Crystal record: ZnPb4Se2Te3 (I-4m2)

This crystal was derived from CdHg4Se2Te3 (I-4m2; itself made from HgTe by substitution) by replacing Cd by Zn, then replacing Hg by Pb.

How was it computed?
r2SCAN: meta-GGA DFT (our DFT code), gave the structure
HSE06: hybrid DFT (VASP), at the r2SCAN geometry
PBEsol: plane-wave DFT (our DFT code), relaxed for itself

Computing times, on virtual CPUs of a shared AMD EPYC server
Method | k-points | One run
r2SCAN (our DFT code) | 7×7×7 | 2.1 min on 2 CPUs
PBEsol (our DFT code) | 7×7×7 | 2.2 min on 1 CPU
r2SCAN+rVV10+SOC (our DFT code) | 7×7×7 | 2 min on 6 CPUs
Hartree-Fock (VASP) | 4×4×4 | not given
HSE06 (VASP) | 4×4×4 | not given
One run is the wall time to compute the 10-atom cell from scratch, at fixed geometry with those k-points, plus any analysis of its bands, orbitals and charges, which differs between methods.

A machine-learned potential finds that this structure, once disturbed, distorts and gains at least 63 meV per atom. Spin-orbit coupling is left out of the properties listed below, though the crystal holds Pb and Te.

Where are the atoms?
The crystal is tetragonal (I-4m2). Its primitive cell in extended XYZ format, in Å:
10
Lattice="0 -4.6807 0 -4.6807 0 0 2.3404 -2.3404 -18.3242" pbc="T T T"
Se -2.34 -4.681 -13.045
Se -2.34 -4.681 -5.279
Zn -2.34 -2.34 0
Te 0 -2.34 -9.162
Te 0 -2.34 -16.951
Te 0 -2.34 -1.373
Pb 0 -4.681 -3.478
Pb -2.34 -2.34 -7.075
Pb 0 -4.681 -11.249
Pb -2.34 -2.34 -14.846

What is known of its stability?
At 0 K, r2SCAN finds it unstable, with imaginary vibration at the zone centre (down to 32i cm⁻¹).

What does the calculation predict?
Property | r2SCAN | HSE06 | PBEsol
Band gap (eV) | 0.58 | 0.84 | 0.29
Formation energy (eV/atom) | −0.359 | n/a | −0.196
Volume per atom (Å³) | 40.15 | n/a | 38.97
Harmonic-mean electron mass (m_e) | 0.658 | n/a | n/a

In r2SCAN the gap is indirect; the valence edge is mainly Te p and Se p; the conduction edge is mainly Pb p. Hartree-Fock typically makes a semiconductor's gap 5.9 eV too wide. Hartree-Fock in the program VASP disagrees on the band gap, giving 4.94 eV. LMBJ in the program VASP has no result, as it failed a test of convergence.